Relaxed structures: Nb2C

One point defect at a time was put into Nb2C: C vacancy; Nb vacancy (site 1 of 2); B interstitial. The perfect cell has 24 atoms. Its lattice was held, and the atoms relaxed.

A neutral C vacancy in Nb2C (Pnma), 24-atom cell, relaxed in PBEsol (Quantum ESPRESSO):
23
Lattice="0 3.0707 4.946 0 -3.0707 4.946 10.8632 0 0" pbc="T T T"
Nb 10.373 -0.771 1.257
Nb 4.944 -0.748 1.268
Nb 7.65 0.768 1.314
C 1.366 -0.771 2.416
C 9.511 0.768 2.513
Nb 3.21 -0.774 3.628
Nb 0.498 0.768 3.677
Nb 5.961 0.768 3.675
Nb 5.91 -2.303 3.775
Nb 8.645 -0.768 3.783
Nb 8.645 2.304 3.783
C 4.075 -2.303 4.907
C 6.772 -0.758 5.001
C 6.772 2.293 5.001
Nb 2.217 -2.303 6.081
Nb 2.213 0.768 6.084
Nb 4.944 -0.787 6.214
Nb 10.373 -0.765 6.203
Nb 7.629 0.768 6.254
C 1.366 -0.764 7.362
C 9.503 0.768 7.466
Nb 3.21 -0.762 8.574
Nb 0.498 0.768 8.62

A neutral Nb vacancy (site 1 of 2) in Nb2C (Pnma), 24-atom cell, relaxed in PBEsol (Quantum ESPRESSO):
23
Lattice="0 3.0707 4.946 0 -3.0707 4.946 10.8632 0 0" pbc="T T T"
Nb 10.404 -0.768 1.251
Nb 7.646 0.752 1.294
C 1.388 -0.768 2.458
C 9.519 0.768 2.508
Nb 5.857 -2.292 3.746
Nb 3.229 -0.768 3.699
Nb 0.523 0.806 3.65
Nb 5.857 0.756 3.746
Nb 8.643 -0.768 3.768
Nb 8.645 2.303 3.772
C 4.057 -2.288 4.951
C 6.753 -0.768 4.993
C 4.057 0.752 4.951
C 6.76 2.303 4.974
Nb 2.233 -2.306 6.101
Nb 2.233 0.771 6.101
Nb 4.912 2.303 6.139
Nb 4.976 -0.768 6.232
Nb 10.342 -0.768 6.152
Nb 7.646 0.783 6.24
C 1.419 -0.768 7.339
C 9.519 0.768 7.454
Nb 0.523 0.729 8.596

A neutral B interstitial in Nb2C (Pnma), 24-atom cell, relaxed in PBEsol (Quantum ESPRESSO):
25
Lattice="0 3.0707 4.946 0 -3.0707 4.946 10.8632 0 0" pbc="T T T"
Nb 10.37 -0.764 1.25
Nb 7.654 0.768 1.312
C 1.329 -0.767 2.445
B 4.08 0.768 2.452
C 9.513 0.768 2.514
Nb 3.158 -0.777 3.691
Nb 0.47 0.768 3.714
Nb 5.923 0.768 3.744
Nb 8.649 -0.772 3.763
Nb 8.649 2.308 3.763
C 4.11 -2.303 4.851
C 6.814 -0.786 4.967
C 4.056 0.768 4.95
C 6.814 2.322 4.967
Nb 4.973 -0.756 6.115
Nb 2.208 0.768 6.133
Nb 4.973 2.291 6.115
Nb 2.237 -2.303 6.159
Nb 10.37 -0.772 6.196
Nb 7.676 0.768 6.216
C 1.329 -0.768 7.391
C 9.517 0.768 7.446
Nb 3.158 -0.758 8.637
Nb 0.464 0.768 8.636
Nb 5.946 0.768 8.651
